Crystal record: SrIr2O6 (P-31m)

SrIr2O6 was derived from BaIr2O6 (P-31m) by replacing Ba by Sr.

Method
r2SCAN: meta-GGA DFT (VASP), gave the structure
HSE06: hybrid DFT (VASP), at the r2SCAN geometry
PBEsol: plane-wave DFT (VASP), relaxed for itself
MACE-MPA-0: machine-learned potential, relaxed for itself

Computing times, on virtual CPUs of a shared Intel Xeon server
Method | k-points | One run
r2SCAN (VASP) | 6×6×5 | not given
r2SCAN (GPAW) | 6×6×5 | 4.1 min on 8 CPUs
PBEsol (VASP) | 6×6×5 | not given
r2SCAN+SOC (VASP) | 6×6×5 | not given
MS-B86bl (VASP) | 6×6×5 | not given
rSCAN (VASP) | 6×6×5 | not given
HSE06 (VASP) | 6×6×6 | not given
MACE-MPA-0 | n/a | under 1 s on 1 CPU
One run is the wall time to compute the 9-atom cell from scratch, at fixed geometry with those k-points, plus any analysis of its bands, orbitals and charges, which differs between methods. HSE06 (VASP) takes its exact exchange from every second k-point along each axis.

r2SCAN tends to overstate a metal's moments. HSE06 tends to make a metal's bands too wide and its moments too large, so a GGA is often nearer to measurement. The density of states is a broadened average over interpolated bands, and can be 20% or more from the value at the Fermi level itself. The spins were started parallel, and another order may lie lower. A review of the runs doubts the spin moment per atom and density of states from r2SCAN+SOC (VASP), as the run may have ended in a false, metastable or unconverged electronic or spin state.

Structure
The crystal is trigonal (P-31m). Its primitive cell in POSCAR format:
SrIr2O6
1.0
5.3057 0 0
-2.6528 4.5949 0
0 0 5.1997
O Sr Ir
6 1 2
Direct
0.3777 0 0.2981
0.6223 0 0.7019
0 0.3777 0.2981
0 0.6223 0.7019
0.6223 0.6223 0.2981
0.3777 0.3777 0.7019
0 0 0
0.3333 0.6667 0.5
0.6667 0.3333 0.5

Properties
Property | Method and value
Formation energy (eV/atom) | r2SCAN gives −1.391, MACE-MPA-0 gives −1.448
Spin moment per atom (μB) | r2SCAN gives 0.23, HSE06 gives 0.44, PBEsol gives 0.14
Volume per atom (Å³) | r2SCAN gives 14.08, MACE-MPA-0 gives 14.63
Bulk modulus (GPa) | MACE-MPA-0 gives 83
Density of states at E_F (states/eV per atom) | r2SCAN gives 0.53, HSE06 gives 0.11, PBEsol gives 0.83

It has no band gap in r2SCAN, and the states at the Fermi level are mainly Ir d and O p. It has none in HSE06 either.

Stability
At 0 K, MACE-MPA-0 finds no imaginary vibration in a supercell of 72 atoms.